Relaxed structures: Ir5Pd

Films of Ir5Pd with (10-10) faces were cut to different thicknesses. Each has the bulk's composition, and bare surfaces. Indices refer to the conventional cell of the ordered crystal (P-3m1). On the cubic axes of the simpler crystal in which Pd and Ir aren't told apart, (10-10) is of the type {211}. The in-plane lattice was held at the bulk's, and all atoms relaxed.

Ir5Pd (P-3m1), relaxed in r2SCAN (VASP):
{"group": "P-3m1", "cell": {"a": 2.728, "c": 13.384}, "sites": [["Ir", "1a", 0, 0, 0], ["Ir", "2d", "1/3", "2/3", 0.1662], ["Ir", "2d", "1/3", "2/3", 0.6702], ["Pd", "1b", 0, 0, 0.5]]}

Ir5Pd (P-3m1), relaxed in PBEsol (VASP):
{"group": "P-3m1", "cell": {"a": 2.713, "c": 13.3}, "sites": [["Ir", "1a", 0, 0, 0], ["Ir", "2d", "1/3", "2/3", 0.1665], ["Ir", "2d", "1/3", "2/3", 0.6695], ["Pd", "1b", 0, 0, 0.5]]}

The (10-10) surface of Ir5Pd (P-3m1), 4.7 Å film, relaxed in r2SCAN (VASP):
12
Lattice="2.728 0 0 0 13.3839 0 0 0 16.9165" pbc="T T F"
Ir 0 2.188 6.783
Ir 0 8.892 6.818
Pd 1.364 6.638 7.16
Ir 1.364 0.039 7.305
Ir 0 4.466 7.922
Ir 0 11.234 7.863
Ir 1.364 8.918 8.994
Ir 1.364 2.15 9.054
Ir 0 13.345 9.611
Pd 0 6.746 9.757
Ir 1.364 4.492 10.098
Ir 1.364 11.196 10.134

The (10-10) surface of Ir5Pd (P-3m1), 4.7 Å film, relaxed in PBEsol (VASP):
12
Lattice="2.7134 0 0 0 13.3 0 0 0 16.9165" pbc="T T F"
Ir 0 2.162 6.764
Ir 0 8.832 6.793
Pd 1.357 6.6 7.203
Ir 1.357 0.03 7.316
Ir 0 4.424 7.942
Ir 0 11.141 7.892
Ir 1.357 2.159 9.024
Ir 1.357 8.876 8.974
Ir 0 13.27 9.601
Pd 0 6.7 9.713
Ir 1.357 4.468 10.123
Ir 1.357 11.138 10.152

The (10-10) surface of Ir5Pd (P-3m1), 7.0 Å film, relaxed in r2SCAN (VASP):
18
Lattice="2.728 0 0 0 13.3839 0 0 0 19.2664" pbc="T T F"
Ir 0 2.083 6.666
Ir 0 8.869 6.737
Pd 1.364 6.616 7.18
Ir 1.364 13.336 7.348
Ir 0 4.417 8.015
Ir 0 11.152 8.014
Ir 1.364 2.23 8.875
Ir 1.364 8.965 8.944
Ir 0 0 9.633
Pd 0 6.692 9.633
Ir 1.364 4.419 10.322
Ir 1.364 11.153 10.392
Ir 0 2.231 11.252
Ir 0 8.967 11.251
Ir 1.364 0.047 11.918
Pd 1.364 6.768 12.087
Ir 0 4.515 12.53
Ir 0 11.301 12.6

The (10-10) surface of Ir5Pd (P-3m1), 7.0 Å film, relaxed in PBEsol (VASP):
18
Lattice="2.7134 0 0 0 13.3 0 0 0 19.2664" pbc="T T F"
Ir 0 2.09 6.681
Ir 0 8.818 6.731
Pd 1.357 6.588 7.212
Ir 1.357 13.265 7.354
Ir 0 4.395 8.028
Ir 0 11.082 8.018
Ir 1.357 2.22 8.89
Ir 1.357 8.898 8.936
Ir 0 0 9.633
Pd 0 6.65 9.633
Ir 1.357 4.402 10.331
Ir 1.357 11.08 10.376
Ir 0 2.218 11.249
Ir 0 8.905 11.239
Ir 1.357 0.035 11.912
Pd 1.357 6.712 12.054
Ir 0 4.482 12.536
Ir 0 11.21 12.586

The (10-10) surface of Ir5Pd (P-3m1), 9.4 Å film, relaxed in r2SCAN (VASP):
24
Lattice="2.728 0 0 0 13.3839 0 0 0 21.6163" pbc="T T F"
Ir 0 2.109 6.636
Ir 0 8.908 6.673
Pd 1.364 6.645 7.17
Ir 1.364 13.363 7.356
Ir 0 4.407 8.03
Ir 0 11.167 7.969
Ir 1.364 2.236 8.865
Ir 1.364 8.978 8.891
Pd 0 6.67 9.593
Ir 0 13.355 9.67
Ir 1.364 4.419 10.401
Ir 1.364 11.146 10.413
Ir 0 2.237 11.203
Ir 0 8.965 11.215
Ir 1.364 0.029 11.946
Pd 1.364 6.714 12.024
Ir 0 4.406 12.726
Ir 0 11.147 12.752
Ir 1.364 2.216 13.648
Ir 1.364 8.977 13.587
Ir 0 0.021 14.26
Pd 0 6.739 14.446
Ir 1.364 4.476 14.944
Ir 1.364 11.275 14.98

The (10-10) surface of Ir5Pd (P-3m1), 9.4 Å film, relaxed in PBEsol (VASP):
24
Lattice="2.7134 0 0 0 13.3 0 0 0 21.6163" pbc="T T F"
Ir 0 2.103 6.658
Ir 0 8.848 6.684
Pd 1.357 6.611 7.212
Ir 1.357 13.282 7.369
Ir 0 4.385 8.041
Ir 0 11.09 7.99
Ir 1.357 2.226 8.884
Ir 1.357 8.91 8.9
Pd 0 6.631 9.607
Ir 0 13.275 9.671
Ir 1.357 4.4 10.402
Ir 1.357 11.074 10.409
Ir 0 2.226 11.207
Ir 0 8.9 11.214
Ir 1.357 0.025 11.946
Pd 1.357 6.669 12.009
Ir 0 4.39 12.716
Ir 0 11.074 12.733
Ir 1.357 2.21 13.626
Ir 1.357 8.915 13.575
Ir 0 0.018 14.248
Pd 0 6.689 14.404
Ir 1.357 4.452 14.932
Ir 1.357 11.197 14.959
